TaNbP2 (P-6m2)

This crystal was modelled from TaMoP2 (P-6m2; itself made from MoP by substitution) by replacing Mo by Nb.

How was it computed?
PBEsol: plane-wave DFT (VASP), gave the structure
MACE-MPA-0: machine-learned potential, relaxed for itself
rSCAN: meta-GGA DFT (VASP), relaxed for itself
PW91: plane-wave DFT (ABINIT), relaxed for itself

Computing times, on virtual CPUs of a shared server
Method | k-points | One run
PBEsol (VASP) | 13×13×6 | not given
PW91 (ABINIT) | 13×13×6 | 2.3 min on 2 CPUs
rSCAN (VASP) | 13×13×6 | not given
MACE-MPA-0 | n/a | under 1 s on 1 CPU
One run is the wall time to compute the 4-atom cell from scratch, at fixed geometry with those k-points, plus any analysis of its bands, orbitals and charges, which differs between methods.

The density of states is a broadened average over interpolated bands, and can be 20% or more from the value at the Fermi level itself. The formation energy's elemental references include orthorhombic P. The Fermi velocity is from interpolated bands, which at times puts it 10 to 20% too low.

Where are the atoms?
The crystal is hexagonal (P-6m2). Its primitive cell in JSON:
{"lattice_angstrom": [[3.2871, 0.0, 0.0], [-1.6436, 2.8467, 0.0], [0.0, 0.0, 6.6387]], "species": ["P", "P", "Nb", "Ta"], "fractional": [[0.3333, 0.6667, 0.2497], [0.3333, 0.6667, 0.7503], [0.0, 0.0, 0.0], [0.0, 0.0, 0.5]]}

What is known of its stability?
At 0 K, PBEsol finds no imaginary vibration at the zone centre.

What does the calculation predict?
Formation energy (eV/atom): PBEsol gives −1.054, MACE-MPA-0 gives −0.920, rSCAN gives −1.058
Volume per atom (Å³): PBEsol gives 15.53, MACE-MPA-0 gives 15.48, rSCAN gives 15.93, PW91 gives 16.05
Bulk modulus (GPa): MACE-MPA-0 gives 187
Density of states at E_F (states/eV per atom): PBEsol gives 0.17, rSCAN gives 0.16, PW91 gives 0.18
Highest phonon at Γ (cm⁻¹): PBEsol gives 405, MACE-MPA-0 gives 250
Mean Fermi velocity (10⁵ m/s): PBEsol gives 3.7, rSCAN gives 4.1, PW91 gives 3.6

It has no band gap in PBEsol, and the states at the Fermi level are mainly Nb d and Ta d.